Relaxed structures: Mo2Ru3Co3

One point defect at a time was put into Mo2Ru3Co3: Mo-on-Co antisite (site 2 of 2); Mo vacancy (site 1 of 2). The perfect cell has 32 atoms. Its lattice was held, and the atoms relaxed.

Mo2Ru3Co3 (Amm2), relaxed in r2SCAN:
{"group": "Amm2", "cell": {"a": 4.195, "b": 5.314, "c": 9.126}, "sites": [["Co", "2b", 0.5, 0, 0.839], ["Co", "4d", 0, 0.2371, 0.914], ["Mo", "2a", 0, 0, 0.6734], ["Mo", "2b", 0.5, 0, 0.3373], ["Ru", "2a", 0, 0, 0.1674], ["Ru", "4e", 0.5, 0.2491, 0.0774]]}

A neutral Mo-on-Co antisite (site 2 of 2) in Mo2Ru3Co3 (Amm2), 32-atom cell, relaxed in r2SCAN:
{"group": "Cmm2", "cell": {"a": 8.391, "b": 10.627, "c": 9.126}, "sites": [["Co", "2a", 0, 0, 0.1596], ["Co", "4e", 0, 0.2486, 0.6616], ["Co", "8f", 0.2463, 0.1216, 0.0855], ["Co", "8f", 0.25, 0.1314, 0.587], ["Mo", "2a", 0, 0, 0.6624], ["Mo", "2b", 0, 0.5, 0.1624], ["Mo", "2b", 0, 0.5, 0.6614], ["Mo", "4c", 0.25, 0.25, 0.8269], ["Mo", "4d", 0.245, 0, 0.3317], ["Mo", "4e", 0, 0.2466, 0.162], ["Ru", "4c", 0.25, 0.25, 0.332], ["Ru", "4d", 0.2481, 0.5, 0.8327], ["Ru", "4e", 0, 0.1242, 0.9187], ["Ru", "4e", 0, 0.1269, 0.424], ["Ru", "4e", 0, 0.3722, 0.4252], ["Ru", "4e", 0, 0.3728, 0.9173]]}

A neutral Mo-on-Co antisite (site 2 of 2) in Mo2Ru3Co3 (Amm2), 32-atom cell, relaxed in PBEsol:
{"group": "Cmm2", "cell": {"a": 8.358, "b": 10.576, "c": 9.092}, "sites": [["Co", "2a", 0, 0, 0.16], ["Co", "4e", 0, 0.2487, 0.6616], ["Co", "8f", 0.2471, 0.1219, 0.0856], ["Co", "8f", 0.25, 0.3693, 0.5868], ["Mo", "2a", 0, 0, 0.6626], ["Mo", "2b", 0, 0.5, 0.1622], ["Mo", "2b", 0, 0.5, 0.6615], ["Mo", "4c", 0.25, 0.25, 0.8265], ["Mo", "4d", 0.2447, 0, 0.3315], ["Mo", "4e", 0, 0.2464, 0.1624], ["Ru", "4c", 0.25, 0.25, 0.3326], ["Ru", "4d", 0.2483, 0.5, 0.8333], ["Ru", "4e", 0, 0.1243, 0.9189], ["Ru", "4e", 0, 0.1269, 0.4236], ["Ru", "4e", 0, 0.3724, 0.4244], ["Ru", "4e", 0, 0.3729, 0.9172]]}

A neutral Mo vacancy (site 1 of 2) in Mo2Ru3Co3 (Amm2), 32-atom cell, relaxed in r2SCAN:
{"group": "Cmm2", "cell": {"a": 8.391, "b": 10.627, "c": 9.126}, "sites": [["Co", "2a", 0, 0, 0.1618], ["Co", "2b", 0, 0.5, 0.1595], ["Co", "4e", 0, 0.2498, 0.6595], ["Co", "8f", 0.2493, 0.1292, 0.5885], ["Co", "8f", 0.2497, 0.1189, 0.0872], ["Mo", "2a", 0, 0, 0.6606], ["Mo", "4c", 0.25, 0.25, 0.8268], ["Mo", "4d", 0.2495, 0.5, 0.3286], ["Mo", "4e", 0, 0.2532, 0.1623], ["Ru", "4c", 0.25, 0.25, 0.3326], ["Ru", "4d", 0.2429, 0.5, 0.8229], ["Ru", "4e", 0, 0.1215, 0.9211], ["Ru", "4e", 0, 0.125, 0.422], ["Ru", "4e", 0, 0.3762, 0.9215], ["Ru", "4e", 0, 0.3766, 0.4289]]}

A neutral Mo vacancy (site 1 of 2) in Mo2Ru3Co3 (Amm2), 32-atom cell, relaxed in PBEsol:
{"group": "Cmm2", "cell": {"a": 8.358, "b": 10.576, "c": 9.092}, "sites": [["Co", "2a", 0, 0, 0.1618], ["Co", "2b", 0, 0.5, 0.1597], ["Co", "4e", 0, 0.2496, 0.6598], ["Co", "8f", 0.2496, 0.1281, 0.5883], ["Co", "8f", 0.2498, 0.1197, 0.0869], ["Mo", "2a", 0, 0, 0.6615], ["Mo", "4c", 0.25, 0.25, 0.8267], ["Mo", "4d", 0.2499, 0.5, 0.3279], ["Mo", "4e", 0, 0.2529, 0.1624], ["Ru", "4c", 0.25, 0.25, 0.3334], ["Ru", "4d", 0.2435, 0.5, 0.8239], ["Ru", "4e", 0, 0.1218, 0.9209], ["Ru", "4e", 0, 0.125, 0.422], ["Ru", "4e", 0, 0.3761, 0.9206], ["Ru", "4e", 0, 0.3769, 0.4289]]}
